Relaxed structures: LiCrGe2O6

Films of LiCrGe2O6 were cut with (001) or (010) faces. Each has the bulk's composition, and bare surfaces. The in-plane lattice was held at the bulk's, and all atoms relaxed.

LiCrGe2O6 (C2/c), spin-polarized, relaxed in HSE06:
{"group": "C2/c", "cell": {"a": 10.127, "b": 8.609, "c": 5.497, "beta": 111.31}, "sites": [["Cr", "4e", 0, 0.4135, 0.25], ["Ge", "8f", 0.2095, 0.095, 0.2483], ["Li", "4e", 0, 0.2274, 0.75], ["O", "8f", 0.104, 0.4107, 0.6411], ["O", "8f", 0.1397, 0.2783, 0.21], ["O", "8f", 0.1402, 0.031, 0.9216]]}

LiCrGe2O6 (C2/c), spin-polarized, relaxed in PBEsol:
{"group": "C2/c", "cell": {"a": 10.169, "b": 8.492, "c": 5.488, "beta": 111.34}, "sites": [["Cr", "4e", 0, 0.4151, 0.25], ["Ge", "8f", 0.2127, 0.0959, 0.2616], ["Li", "4e", 0, 0.2205, 0.75], ["O", "8f", 0.1004, 0.4074, 0.6405], ["O", "8f", 0.1382, 0.0332, 0.929], ["O", "8f", 0.1468, 0.2859, 0.2247]]}

LiCrGe2O6 (C2/c), spin-polarized, relaxed in r2SCAN:
{"group": "C2/c", "cell": {"a": 10.108, "b": 8.596, "c": 5.493, "beta": 111.1}, "sites": [["Cr", "4e", 0, 0.4141, 0.25], ["Ge", "8f", 0.2095, 0.0953, 0.2505], ["Li", "4e", 0, 0.2249, 0.75], ["O", "8f", 0.1037, 0.4094, 0.6414], ["O", "8f", 0.1382, 0.029, 0.9247], ["O", "8f", 0.1416, 0.2805, 0.2095]]}

LiCrGe2O6 (C2/c), spin-polarized, relaxed in r2SCAN+rVV10:
{"group": "C2/c", "cell": {"a": 10.077, "b": 8.548, "c": 5.477, "beta": 111.05}, "sites": [["Cr", "4e", 0, 0.4149, 0.25], ["Ge", "8f", 0.2097, 0.0957, 0.2517], ["Li", "4e", 0, 0.2231, 0.75], ["O", "8f", 0.1032, 0.4082, 0.6416], ["O", "8f", 0.137, 0.0284, 0.9257], ["O", "8f", 0.1432, 0.2825, 0.2104]]}

The (001) surface of LiCrGe2O6 (C2/c), 10.2 Å film, spin-polarized, relaxed in HSE06:
40
Lattice="6.6469 0.0564 0 -1.1289 6.5506 0 0 0 22.496" pbc="T T F"
O 4.362 1.385 6.461
O 3.084 4.095 6.935
Li 3.381 6.174 6.947
O 1.463 1.896 7.018
Ge 4.382 2.897 7.182
Cr 1.223 3.734 7.398
O 5.931 3.719 7.475
Ge 1.276 0.551 8
O 1.151 5.674 7.957
O 6.262 0.157 8.35
O 4.164 2.632 9.054
Li 5.9 3.35 9.439
O 1.347 3.539 9.366
O 1.999 0.886 9.714
Ge 2.696 2.522 9.911
O 3.225 5.391 9.927
Cr 1.347 5.453 9.944
Ge 4.708 6.221 9.983
O -0.584 5.14 10.521
O 5.832 1.202 10.871
O 2.88 2.738 11.625
O 1.52 5.294 11.974
Ge 2.875 4.27 12.513
Ge 6.016 1.417 12.585
Cr -0.411 4.981 12.552
O 4.357 5.1 12.569
O 0.066 2.997 12.782
O 0.718 0.344 13.13
Li 2.812 0.59 13.057
O 4.547 1.307 13.442
O 2.45 3.783 14.146
Ge 0.789 3.332 14.496
O -0.215 4.76 14.539
O 2.78 0.22 15.021
Cr 0.841 0.15 15.098
Ge 4.33 1.043 15.314
O 0.602 1.987 15.478
Li 4.202 4.316 15.549
O 4.498 6.395 15.561
O 4.349 2.554 16.035

The (001) surface of LiCrGe2O6 (C2/c), 10.2 Å film, spin-polarized, relaxed in PBEsol:
40
Lattice="6.6243 -0.0002 0 -1.1805 6.5182 0 0 0 22.496" pbc="T T F"
O 4.342 1.32 6.404
O 3.042 4.046 6.947
O 1.467 1.86 7.022
Li 3.31 6.091 6.972
Ge 4.343 2.821 7.162
Cr 1.197 3.681 7.425
O 5.897 3.658 7.487
Ge 1.254 0.504 8.015
O 1.153 5.622 7.965
O 6.193 0.055 8.345
O 4.14 2.516 9.042
O 1.273 3.48 9.377
Li 5.872 3.202 9.462
O 1.948 0.831 9.759
Ge 2.668 2.488 9.918
Cr 1.283 5.392 9.95
O 3.156 5.201 9.968
Ge 4.631 6.092 10.014
O -0.617 5.06 10.525
O 5.785 1.157 10.845
O 2.864 2.684 11.651
O 1.462 5.299 11.971
Ge 2.838 4.266 12.482
Cr -0.438 4.968 12.546
O 4.312 5.158 12.528
Ge 5.981 1.353 12.578
O 0.077 3.01 12.737
Li 2.778 0.639 13.034
O 0.752 0.361 13.119
O 4.509 1.325 13.454
O 2.457 3.786 14.151
Ge 0.771 3.337 14.481
O -0.308 4.737 14.531
O 2.752 0.183 15.009
Cr 0.828 0.16 15.071
Ge 4.306 1.02 15.334
O 0.558 1.981 15.474
Li 4.159 4.268 15.523
O 4.427 6.313 15.549
O 4.307 2.521 16.092

The (001) surface of LiCrGe2O6 (C2/c), 10.2 Å film, spin-polarized, relaxed in r2SCAN:
40
Lattice="6.6341 0.0595 0 -1.1235 6.5386 0 0 0 22.496" pbc="T T F"
O 4.368 1.378 6.449
O 3.087 4.092 6.946
O 1.472 1.891 7.01
Li 3.378 6.153 6.968
Ge 4.382 2.885 7.183
Cr 1.225 3.728 7.405
O 5.921 3.729 7.49
Ge 1.267 0.549 8.001
O 1.171 5.672 7.951
O 6.232 0.159 8.341
O 4.164 2.597 9.056
O 1.335 3.523 9.374
Li 5.899 3.316 9.467
O 1.975 0.878 9.733
Ge 2.694 2.511 9.918
Cr 1.342 5.441 9.946
O 3.224 5.35 9.923
Ge 4.696 6.208 9.981
O -0.585 5.116 10.519
O 5.812 1.214 10.858
O 2.885 2.723 11.638
O 1.524 5.301 11.977
Ge 2.877 4.268 12.515
Ge 6.002 1.426 12.578
Cr -0.403 4.976 12.55
O 4.349 5.126 12.573
O 0.088 2.999 12.763
Li 2.798 0.621 13.029
O 0.728 0.355 13.122
O 4.533 1.34 13.439
O 2.464 3.778 14.155
Ge 0.796 3.328 14.495
O -0.232 4.744 14.545
O 2.776 0.208 15.006
Cr 0.837 0.15 15.091
Ge 4.315 1.052 15.313
O 0.591 1.987 15.486
Li 4.195 4.322 15.528
O 4.487 6.384 15.55
O 4.329 2.559 16.047

The (001) surface of LiCrGe2O6 (C2/c), 10.2 Å film, spin-polarized, relaxed in r2SCAN+rVV10:
40
Lattice="6.6068 0.0508 0 -1.1272 6.5101 0 0 0 22.496" pbc="T T F"
O 4.361 1.367 6.439
O 1.477 1.881 7.015
O 3.08 4.078 6.959
Li 3.371 6.12 6.972
Ge 4.365 2.864 7.19
Cr 1.223 3.714 7.417
O 5.897 3.711 7.518
Ge 1.258 0.544 8.007
O 1.171 5.649 7.96
O 6.197 0.148 8.342
O 4.144 2.554 9.056
O 1.319 3.496 9.385
Li 5.875 3.272 9.481
O 1.952 0.865 9.749
Ge 2.682 2.492 9.927
O 3.206 5.292 9.929
Cr 1.327 5.41 9.952
Ge 4.665 6.167 9.983
O -0.591 5.083 10.518
O 5.776 1.206 10.85
O 2.88 2.702 11.646
O 1.513 5.284 11.978
Ge 2.864 4.251 12.513
Cr -0.404 4.957 12.544
Ge 5.974 1.416 12.569
O 4.323 5.127 12.567
O 0.098 2.992 12.747
Li 2.781 0.636 13.015
O 0.73 0.361 13.111
O 4.512 1.354 13.44
O 2.459 3.76 14.154
Ge 0.791 3.313 14.489
O -0.249 4.719 14.536
O 2.759 0.197 14.978
Cr 0.826 0.143 15.079
Ge 4.291 1.044 15.306
O 0.572 1.976 15.481
Li 4.158 4.298 15.524
O 4.449 6.34 15.537
O 4.295 2.541 16.057

The (010) surface of LiCrGe2O6 (C2/c), 8.5 Å film, spin-polarized, relaxed in HSE06:
40
Lattice="9.6103 -0.0198 0 -1.0256 5.3994 0 0 0 20.9286" pbc="T T F"
Li -0.769 4.05 5.144
O 0.654 3.129 5.585
O 7.418 4.951 5.585
O 5.884 0.062 6.845
O 3.214 2.618 6.845
Ge 7.602 0.007 6.93
Ge 1.495 2.673 6.93
Cr 4.549 1.34 7.297
Li 4.036 4.04 7.907
O 3.528 0.022 8.103
O 5.57 2.658 8.103
O 8.175 0.454 8.438
O 0.923 2.226 8.438
Ge 2.765 0.156 9.69
Cr -0.256 1.35 9.706
Ge 6.332 2.524 9.69
O 8.036 2.851 9.796
O 0.036 5.229 9.796
O 5.913 0.948 10.284
O 3.184 1.732 10.284
O 5.4 3.647 10.645
O 2.671 4.432 10.645
O 8.548 0.151 11.132
O 0.549 2.529 11.132
Ge 2.253 2.856 11.239
Cr -0.769 4.05 11.223
Ge 5.819 5.223 11.239
O 7.662 3.154 12.49
O 0.41 4.926 12.49
O 3.015 2.721 12.826
O 5.057 5.358 12.826
Li 4.549 1.34 13.021
Cr 4.036 4.04 13.631
Ge 7.09 2.707 13.998
Ge 0.982 5.373 13.998
O 5.371 2.761 14.083
O 2.701 5.318 14.083
O 1.166 0.429 15.344
O 7.931 2.251 15.344
Li -0.256 1.35 15.784

The (010) surface of LiCrGe2O6 (C2/c), 8.5 Å film, spin-polarized, relaxed in PBEsol:
40
Lattice="9.6388 -0.0001 0 -1.0176 5.3928 0 0 0 20.9286" pbc="T T F"
Li -0.763 4.045 5.359
O 0.662 3.09 5.738
O 7.45 4.999 5.738
O 3.313 2.736 6.972
O 4.799 5.353 6.972
Ge 1.585 2.699 7.064
Ge 6.528 5.39 7.064
Cr 4.565 1.348 7.294
O 3.415 0.162 8.056
O 5.715 2.535 8.056
Li 4.056 4.045 8.352
O 8.048 0.571 8.592
O 1.082 2.125 8.592
Ge 2.695 0.195 9.674
Cr -0.254 1.348 9.731
Ge 6.435 2.501 9.674
O 8.135 2.911 9.747
O -0.022 5.178 9.747
O 5.412 3.822 10.294
O 2.7 4.267 10.294
O 5.921 1.126 10.635
O 3.209 1.57 10.635
O 8.643 0.214 11.181
O 0.487 2.482 11.181
Cr -0.763 4.045 11.198
Ge 2.187 2.892 11.254
Ge 5.926 5.198 11.254
O 7.539 3.268 12.336
O 0.574 4.821 12.336
Li 4.565 1.348 12.576
O 2.906 2.858 12.873
O 5.206 5.231 12.873
Cr 4.056 4.045 13.635
Ge 2.094 0.003 13.865
Ge 7.036 2.693 13.865
O 3.822 0.04 13.957
O 5.308 2.657 13.957
O 1.171 0.394 15.19
O 7.959 2.302 15.19
Li -0.254 1.348 15.569

The (010) surface of LiCrGe2O6 (C2/c), 8.5 Å film, spin-polarized, relaxed in r2SCAN:
40
Lattice="9.6104 -0.0408 0 -1.0374 5.3945 0 0 0 20.9286" pbc="T T F"
Li -0.778 4.046 5.151
O 0.636 3.103 5.604
O 7.418 4.948 5.604
O 5.874 0.032 6.853
O 3.218 2.625 6.853
Ge 7.597 -0.016 6.951
Ge 1.495 2.672 6.951
Cr 4.546 1.328 7.283
Li 4.027 4.025 7.981
O 3.511 0.019 8.094
O 5.581 2.638 8.094
O 8.144 0.426 8.479
O 0.948 2.231 8.479
Ge 2.761 0.157 9.689
Cr -0.259 1.349 9.713
Ge 6.331 2.499 9.689
O 8.037 2.838 9.779
O 0.018 5.213 9.779
O 5.894 0.932 10.304
O 3.197 1.725 10.304
O 5.376 3.629 10.625
O 2.679 4.422 10.625
O 8.555 0.14 11.149
O 0.536 2.516 11.149
Ge 2.242 2.854 11.239
Cr -0.778 4.046 11.216
Ge 5.812 5.197 11.239
O 7.625 3.123 12.45
O 0.429 4.928 12.45
O 2.992 2.716 12.835
O 5.062 5.335 12.835
Li 4.546 1.328 12.948
Cr 4.027 4.025 13.645
Ge 7.078 2.682 13.978
Ge 0.976 5.369 13.978
O 5.355 2.729 14.075
O 2.699 5.322 14.075
O 1.155 0.406 15.325
O 7.937 2.251 15.325
Li -0.259 1.349 15.778

The (010) surface of LiCrGe2O6 (C2/c), 8.5 Å film, spin-polarized, relaxed in r2SCAN+rVV10:
40
Lattice="9.5865 -0.0447 0 -1.0371 5.378 0 0 0 20.9286" pbc="T T F"
Li -0.778 4.033 5.159
O 0.63 3.091 5.624
O 7.401 4.931 5.624
O 5.854 0.018 6.872
O 3.214 2.627 6.872
Ge 7.576 -0.032 6.972
Ge 1.492 2.677 6.972
Cr 4.534 1.322 7.289
Li 4.015 4.011 8.022
O 3.494 0.013 8.093
O 5.574 2.631 8.093
O 8.115 0.407 8.504
O 0.953 2.237 8.504
Ge 2.753 0.158 9.69
Cr -0.259 1.344 9.72
Ge 6.314 2.487 9.69
O 8.018 2.829 9.772
O 0.013 5.193 9.772
O 5.871 0.921 10.303
O 3.197 1.723 10.303
O 5.352 3.61 10.625
O 2.679 4.412 10.625
O 8.537 0.14 11.157
O 0.531 2.504 11.157
Ge 2.235 2.847 11.238
Cr -0.778 4.033 11.208
Ge 5.796 5.176 11.238
O 7.597 3.096 12.425
O 0.434 4.926 12.425
O 2.976 2.702 12.836
O 5.055 5.32 12.836
Li 4.534 1.322 12.906
Cr 4.015 4.011 13.64
Ge 7.057 2.657 13.956
Ge 0.974 5.366 13.956
O 5.336 2.707 14.056
O 2.695 5.315 14.056
O 1.149 0.402 15.305
O 7.919 2.242 15.305
Li -0.259 1.344 15.769
